Relaxed structures: YZnNiGe2

In YZnNiGe2, one Y atom in 5 was replaced by Zr, La or Hf. All runs used one cell of 25 atoms, in which the atoms and the lattice relaxed.

YZnNiGe2 (I-4m2), relaxed in PBEsol:
{"group": "I-4m2", "cell": {"a": 3.98, "c": 10.357}, "sites": [["Ge", "4e", 0, 0, 0.3816], ["Ni", "2c", 0, 0.5, 0.25], ["Y", "2a", 0, 0, 0], ["Zn", "2d", 0, 0.5, 0.75]]}

YZnNiGe2 (I-4m2), relaxed in HSE06:
{"group": "I-4m2", "cell": {"a": 4.019, "c": 10.417}, "sites": [["Ge", "4e", 0, 0, 0.3821], ["Ni", "2c", 0, 0.5, 0.25], ["Y", "2a", 0, 0, 0], ["Zn", "2d", 0, 0.5, 0.75]]}

Zr substituting for Y in YZnNiGe2 (I-4m2), 1 in 5, relaxed in r2SCAN:
{"group": "I-4", "cell": {"a": 8.907, "c": 10.393}, "sites": [["Ge", "4e", 0, 0, 0.3824], ["Ge", "8g", 0.0981, 0.7027, 0.8835], ["Ge", "8g", 0.0993, 0.7031, 0.1193], ["Ni", "2d", 0, 0.5, 0.75], ["Ni", "8g", 0.1012, 0.1978, 0.2487], ["Y", "8g", 0.1, 0.6991, 0.4994], ["Zn", "2c", 0, 0.5, 0.25], ["Zn", "8g", 0.0997, 0.201, 0.7479], ["Zr", "2a", 0, 0, 0]]}

Zr substituting for Y in YZnNiGe2 (I-4m2), 1 in 5, relaxed in PBEsol:
{"group": "I-4", "cell": {"a": 8.83, "c": 10.36}, "sites": [["Ge", "4e", 0, 0, 0.3826], ["Ge", "8g", 0.0977, 0.7028, 0.8839], ["Ge", "8g", 0.0993, 0.7032, 0.119], ["Ni", "2d", 0, 0.5, 0.75], ["Ni", "8g", 0.1013, 0.1981, 0.2489], ["Y", "8g", 0.0999, 0.6992, 0.4993], ["Zn", "2c", 0, 0.5, 0.25], ["Zn", "8g", 0.0998, 0.2014, 0.7476], ["Zr", "2a", 0, 0, 0]]}

Zr substituting for Y in YZnNiGe2 (I-4m2), 1 in 5, relaxed in HSE06:
{"group": "I-4", "cell": {"a": 8.91, "c": 10.414}, "sites": [["Ge", "4e", 0, 0, 0.3831], ["Ge", "8g", 0.0979, 0.7032, 0.8845], ["Ge", "8g", 0.0991, 0.7034, 0.1184], ["Ni", "2d", 0, 0.5, 0.75], ["Ni", "8g", 0.1015, 0.198, 0.2487], ["Y", "8g", 0.0999, 0.6992, 0.4994], ["Zn", "2c", 0, 0.5, 0.25], ["Zn", "8g", 0.1, 0.2014, 0.7478], ["Zr", "2a", 0, 0, 0]]}

La substituting for Y in YZnNiGe2 (I-4m2), 1 in 5, relaxed in r2SCAN:
{"group": "I-4", "cell": {"a": 9.065, "c": 10.38}, "sites": [["Ge", "4e", 0, 0, 0.3798], ["Ge", "8g", 0.1004, 0.6974, 0.8799], ["Ge", "8g", 0.1016, 0.6973, 0.1197], ["La", "2a", 0, 0, 0], ["Ni", "2d", 0, 0.5, 0.75], ["Ni", "8g", 0.0993, 0.2008, 0.2506], ["Y", "8g", 0.1006, 0.7007, 0.4999], ["Zn", "2c", 0, 0.5, 0.25], ["Zn", "8g", 0.1004, 0.2006, 0.75]]}

La substituting for Y in YZnNiGe2 (I-4m2), 1 in 5, relaxed in PBEsol:
{"group": "I-4", "cell": {"a": 8.981, "c": 10.339}, "sites": [["Ge", "4e", 0, 0, 0.3803], ["Ge", "8g", 0.1004, 0.6977, 0.8802], ["Ge", "8g", 0.1015, 0.6975, 0.1193], ["La", "2a", 0, 0, 0], ["Ni", "2d", 0, 0.5, 0.75], ["Ni", "8g", 0.0991, 0.2006, 0.2503], ["Y", "8g", 0.1006, 0.7006, 0.5], ["Zn", "2c", 0, 0.5, 0.25], ["Zn", "8g", 0.1004, 0.2004, 0.7501]]}

La substituting for Y in YZnNiGe2 (I-4m2), 1 in 5, relaxed in HSE06:
{"group": "I-4", "cell": {"a": 9.069, "c": 10.404}, "sites": [["Ge", "4e", 0, 0, 0.381], ["Ge", "8g", 0.1004, 0.6973, 0.8809], ["Ge", "8g", 0.1016, 0.6974, 0.1187], ["La", "2a", 0, 0, 0], ["Ni", "2d", 0, 0.5, 0.75], ["Ni", "8g", 0.0992, 0.2007, 0.2507], ["Y", "8g", 0.1006, 0.7006, 0.4999], ["Zn", "2c", 0, 0.5, 0.25], ["Zn", "8g", 0.1002, 0.2004, 0.7501]]}

Hf substituting for Y in YZnNiGe2 (I-4m2), 1 in 5, relaxed in r2SCAN:
{"group": "I-4", "cell": {"a": 8.894, "c": 10.395}, "sites": [["Ge", "4e", 0, 0, 0.3827], ["Ge", "8g", 0.0971, 0.7037, 0.8841], ["Ge", "8g", 0.0996, 0.7036, 0.1194], ["Hf", "2a", 0, 0, 0], ["Ni", "2d", 0, 0.5, 0.75], ["Ni", "8g", 0.1007, 0.1968, 0.248], ["Y", "8g", 0.0996, 0.699, 0.4994], ["Zn", "2c", 0, 0.5, 0.25], ["Zn", "8g", 0.1, 0.2017, 0.7469]]}

Hf substituting for Y in YZnNiGe2 (I-4m2), 1 in 5, relaxed in PBEsol:
{"group": "I-4", "cell": {"a": 8.82, "c": 10.363}, "sites": [["Ge", "4e", 0, 0, 0.3828], ["Ge", "8g", 0.0966, 0.7036, 0.8846], ["Ge", "8g", 0.0998, 0.7037, 0.1194], ["Hf", "2a", 0, 0, 0], ["Ni", "2d", 0, 0.5, 0.75], ["Ni", "8g", 0.1009, 0.1971, 0.2482], ["Y", "8g", 0.0995, 0.6991, 0.4992], ["Zn", "2c", 0, 0.5, 0.25], ["Zn", "8g", 0.1002, 0.2023, 0.7464]]}

Hf substituting for Y in YZnNiGe2 (I-4m2), 1 in 5, relaxed in HSE06:
{"group": "I-4", "cell": {"a": 8.903, "c": 10.414}, "sites": [["Ge", "4e", 0, 0, 0.3833], ["Ge", "8g", 0.0971, 0.7039, 0.8849], ["Ge", "8g", 0.0995, 0.7037, 0.1186], ["Hf", "2a", 0, 0, 0], ["Ni", "2d", 0, 0.5, 0.75], ["Ni", "8g", 0.101, 0.1972, 0.248], ["Y", "8g", 0.0995, 0.6991, 0.4993], ["Zn", "2c", 0, 0.5, 0.25], ["Zn", "8g", 0.1003, 0.2019, 0.747]]}
